Relaxed structures: MgCdHg3Te5

In MgCdHg3Te5, every Te atom was replaced by S or Se. Each began in the structure of MgCdHg3Te5, and the atoms and the lattice relaxed within its symmetry.

MgCdHg3Te5 (Imm2), relaxed in LDA (SIESTA):
{"group": "Imm2", "cell": {"a": 4.569, "b": 4.569, "c": 31.926}, "sites": [["Cd", "2a", 0, 0, 0.6997], ["Hg", "2a", 0, 0, 0.0994], ["Hg", "2a", 0, 0, 0.2998], ["Hg", "2a", 0, 0, 0.9009], ["Mg", "2a", 0, 0, 0.5001], ["Te", "2b", 0, 0.5, 0.0489], ["Te", "2b", 0, 0.5, 0.2495], ["Te", "2b", 0, 0.5, 0.4513], ["Te", "2b", 0, 0.5, 0.6499], ["Te", "2b", 0, 0.5, 0.8503]]}

MgCdHg3S5 (Imm2), relaxed in LDA (SIESTA):
{"group": "Imm2", "cell": {"a": 4.112, "b": 4.112, "c": 28.427}, "sites": [["Cd", "2b", 0, 0.5, 0.3011], ["Hg", "2b", 0, 0.5, 0.0968], ["Hg", "2b", 0, 0.5, 0.6999], ["Hg", "2b", 0, 0.5, 0.9025], ["Mg", "2b", 0, 0.5, 0.4997], ["S", "2a", 0, 0, 0.0455], ["S", "2a", 0, 0, 0.2512], ["S", "2a", 0, 0, 0.4539], ["S", "2a", 0, 0, 0.6484], ["S", "2a", 0, 0, 0.851]]}

MgCdHg3Se5 (Imm2), relaxed in LDA (SIESTA):
{"group": "Imm2", "cell": {"a": 4.297, "b": 4.297, "c": 29.793}, "sites": [["Cd", "2a", 0, 0, 0.3009], ["Hg", "2a", 0, 0, 0.0974], ["Hg", "2a", 0, 0, 0.7], ["Hg", "2a", 0, 0, 0.902], ["Mg", "2a", 0, 0, 0.4997], ["Se", "2b", 0, 0.5, 0.0462], ["Se", "2b", 0, 0.5, 0.251], ["Se", "2b", 0, 0.5, 0.4533], ["Se", "2b", 0, 0.5, 0.6487], ["Se", "2b", 0, 0.5, 0.8507]]}
